Computed properties of La2InPbSi2 (Imm2)

This crystal was modelled from La2HgPbSi2 (Imm2; itself made from LaAlSi by substitution) by replacing Hg by In.

How was it computed?
PBEsol: plane-wave DFT (VASP), gave the structure
MACE-MPA-0: machine-learned potential, relaxed for itself

Computing times, on virtual CPUs of a shared server
Method | k-points | One run
PBEsol (VASP) | 8×8×8 | 2.9 min on 2 CPUs
rSCAN (VASP) | 8×8×8 | 5 min on 4 CPUs
MACE-MPA-0 | n/a | under 1 s on 1 CPU
One run is the wall time to compute the 6-atom cell from scratch, at fixed geometry with those k-points, plus any analysis of its bands, orbitals and charges, which differs between methods.

The density of states is a broadened average over interpolated bands, and can be 20% or more from the value at the Fermi level itself.

Where are the atoms?
The crystal is orthorhombic (Imm2). Its primitive cell in POSCAR format:
La2InPbSi2
1.0
0 -4.2483 0
-4.3138 0 0
2.1569 -2.1242 -8.5106
Si La In Pb
2 2 1 1
Direct
0.042 0.458 0.916
0.8076 0.1924 0.3849
0.614 0.886 0.7721
0.3692 0.6308 0.2616
0.9592 0.0408 0.0815
0.208 0.292 0.584

What does the calculation predict?
Method | Formation energy (eV/atom) | Volume per atom (Å³) | Density of states at E_F (states/eV per atom)
PBEsol | −0.443 | 25.99 | 0.46
MACE-MPA-0 | −0.393 | 27.28 | n/a

It has no band gap in PBEsol.

What is known of its stability?
At 0 K, MACE-MPA-0 finds it unstable, with imaginary vibration at the zone centre (down to 46i cm⁻¹).